Relaxed structures: Hf5Al2C3

The amount of Ta in Hf5Al2C3 was varied, by putting it in place of one Hf atom (site 1 of 3) in cells of 30 and 10 atoms. In each cell the atoms and the lattice relaxed.

Ta substituting for Hf (site 1 of 3) in Hf5Al2C3 (R-3m), 6.67% Ta, relaxed in PBE (VASP):
{"group": "C2/m", "cell": {"a": 5.67, "b": 9.822, "c": 17.073, "beta": 96.37}, "sites": [["Al", "4i", 0.0961, 0.5, 0.7878], ["Al", "8j", 0.0961, 0.1666, 0.7884], ["C", "2a", 0, 0, 0], ["C", "4g", 0, 0.3333, 0], ["C", "4i", 0.1436, 0, 0.4205], ["C", "8j", 0.1382, 0.3351, 0.4205], ["Hf", "4h", 0, 0.1667, 0.5], ["Hf", "4i", 0.1913, 0.5, 0.0737], ["Hf", "4i", 0.2156, 0, 0.6494], ["Hf", "8j", 0.1913, 0.1667, 0.0737], ["Hf", "8j", 0.2174, 0.3327, 0.6494], ["Ta", "2d", 0, 0.5, 0.5]]}

Ta substituting for Hf (site 1 of 3) in Hf5Al2C3 (R-3m), 20% Ta, relaxed in PBE (VASP):
10
Lattice="-3.257 0 0 1.6285 -2.8207 0 1.6285 0.9402 16.8577" pbc="T T T"
C 0 0 0
Hf 0 -1.88 1.256
Al -1.629 -0.94 3.598
Hf 0 -1.88 5.943
C 0 0 7.139
Ta 1.629 -0.94 8.429
C 0 -1.88 9.718
Hf 0 0 10.915
Al 1.629 -0.94 13.259
Hf 0 0 15.602
